Relaxed structures: InAl5Sb6

One point defect at a time was put into InAl5Sb6: Sb vacancy (site 4 of 6); Al interstitial. The perfect cell has 24 atoms. Its lattice was held, and the atoms relaxed.

A neutral Sb vacancy (site 4 of 6) in InAl5Sb6 (Pm), 24-atom cell, relaxed in PBEsol (VASP):
23
Lattice="7.6203 -4.4072 0.0058 -7.6203 -4.4072 -0.0058 -0.0082 4.4072 -10.7728" pbc="T T T"
In -0.406 0 -9.679
Sb -3.81 -2.173 -8.197
Sb 3.81 -2.234 -8.192
Sb 0.011 -4.407 -8.125
Al -1.201 -2.12 -7.416
Al -1.201 2.12 -7.416
Al -5.097 0 -7.214
Al 2.998 0 -6.975
Sb -1.227 -2.161 -4.653
Sb 6.393 -2.246 -4.647
Sb 2.569 -4.407 -4.539
Sb 2.562 0 -4.315
Al -2.515 0 -3.657
Al 1.244 -6.531 -3.551
Al -2.415 -4.407 -3.631
Al 1.244 -2.283 -3.551
Sb 5.04 -4.407 -0.977
Sb -2.602 -4.407 -0.868
Sb 1.133 -6.297 -0.839
Sb 1.133 -2.517 -0.839
Al 3.69 -6.579 -0.152
In -7.494 -4.407 -0.179
Al 3.69 -2.236 -0.152

A neutral Al interstitial in InAl5Sb6 (Pm), 24-atom cell, relaxed in PBEsol (VASP):
25
Lattice="7.6203 -4.4072 0.0058 -7.6203 -4.4072 -0.0058 -0.0082 4.4072 -10.7728" pbc="T T T"
In -0.418 0 -10.766
Al 3.715 -2.192 -10.673
Al 3.715 2.192 -10.673
In -0.07 -4.407 -10.619
Al 2.301 0 -9.847
Sb -3.847 -2.179 -7.976
Sb 3.774 -2.228 -7.97
Sb -0.108 0 -7.892
Sb -0.057 -4.407 -7.825
Al 2.502 -4.407 -7.068
Al 2.49 0 -7.1
Al -1.343 -2.204 -7.023
Al 6.277 -2.203 -7.017
Sb 2.488 -4.407 -4.416
Sb -1.349 -2.196 -4.365
Sb 6.272 -2.211 -4.359
Sb 2.429 0 -4.438
Al 1.208 -6.597 -3.569
Al -2.654 -4.407 -3.64
Al 1.208 -2.217 -3.569
Al 5 -4.407 -3.516
Sb -2.962 -4.407 -1.001
Sb 1.231 -6.576 -0.9
Sb 4.95 -4.407 -0.851
Sb 1.231 -2.238 -0.9
